Relaxed structures: NaBa2O6I

In NaBa2O6I, every Na atom was replaced by Li or K. Each began in the structure of NaBa2O6I, and the atoms and the lattice relaxed within its symmetry.

NaBa2O6I (Fm-3m), relaxed in PBEsol (VASP):
{"group": "Fm-3m", "cell": {"a": 8.306}, "sites": [["Ba", "8c", 0.25, 0.25, 0.25], ["I", "4b", 0, 0, 0.5], ["Na", "4a", 0, 0, 0], ["O", "24e", 0, 0, 0.2726]]}

NaBa2O6I (Fm-3m), relaxed in WC (GPAW):
{"group": "Fm-3m", "cell": {"a": 8.378}, "sites": [["Ba", "8c", 0.25, 0.25, 0.25], ["I", "4b", 0, 0, 0.5], ["Na", "4a", 0, 0, 0], ["O", "24e", 0, 0, 0.2702]]}

NaBa2O6I (Fm-3m), relaxed in BEEF-vdW (VASP):
{"group": "Fm-3m", "cell": {"a": 8.46}, "sites": [["Ba", "8c", 0.25, 0.25, 0.25], ["I", "4b", 0, 0, 0.5], ["Na", "4a", 0, 0, 0], ["O", "24e", 0, 0, 0.2745]]}

NaBa2O6I (Fm-3m), relaxed in LDA (SIESTA):
{"group": "Fm-3m", "cell": {"a": 8.242}, "sites": [["Ba", "8c", 0.25, 0.25, 0.25], ["I", "4b", 0, 0, 0.5], ["Na", "4a", 0, 0, 0], ["O", "24e", 0, 0, 0.2671]]}

LiBa2O6I (Fm-3m), relaxed in PBEsol (VASP):
{"group": "Fm-3m", "cell": {"a": 8.14}, "sites": [["Ba", "8c", 0.25, 0.25, 0.25], ["I", "4b", 0, 0, 0.5], ["Li", "4a", 0, 0, 0], ["O", "24e", 0, 0, 0.267]]}

LiBa2O6I (Fm-3m), relaxed in BEEF-vdW (VASP):
{"group": "Fm-3m", "cell": {"a": 8.289}, "sites": [["Ba", "8c", 0.25, 0.25, 0.25], ["I", "4b", 0, 0, 0.5], ["Li", "4a", 0, 0, 0], ["O", "24e", 0, 0, 0.269]]}

LiBa2O6I (Fm-3m), relaxed in LDA (SIESTA):
{"group": "Fm-3m", "cell": {"a": 8.083}, "sites": [["Ba", "8c", 0.25, 0.25, 0.25], ["I", "4b", 0, 0, 0.5], ["Li", "4a", 0, 0, 0], ["O", "24e", 0, 0, 0.2612]]}

KBa2O6I (Fm-3m), unstable to distortion according to a learned potential, relaxed in PBEsol (VASP):
{"group": "Fm-3m", "cell": {"a": 8.593}, "sites": [["Ba", "8c", 0.25, 0.25, 0.25], ["I", "4b", 0, 0, 0.5], ["K", "4a", 0, 0, 0], ["O", "24e", 0, 0, 0.2806]]}

KBa2O6I (Fm-3m), unstable to distortion according to a learned potential, relaxed in WC (GPAW):
{"group": "Fm-3m", "cell": {"a": 8.648}, "sites": [["Ba", "8c", 0.25, 0.25, 0.25], ["I", "4b", 0, 0, 0.5], ["K", "4a", 0, 0, 0], ["O", "24e", 0, 0, 0.2779]]}

KBa2O6I (Fm-3m), unstable to distortion according to a learned potential, relaxed in BEEF-vdW (VASP):
{"group": "Fm-3m", "cell": {"a": 8.765}, "sites": [["Ba", "8c", 0.25, 0.25, 0.25], ["I", "4b", 0, 0, 0.5], ["K", "4a", 0, 0, 0], ["O", "24e", 0, 0, 0.2829]]}

KBa2O6I (Fm-3m), unstable to distortion according to a learned potential, relaxed in LDA (SIESTA):
{"group": "Fm-3m", "cell": {"a": 8.507}, "sites": [["Ba", "8c", 0.25, 0.25, 0.25], ["I", "4b", 0, 0, 0.5], ["K", "4a", 0, 0, 0], ["O", "24e", 0, 0, 0.2748]]}
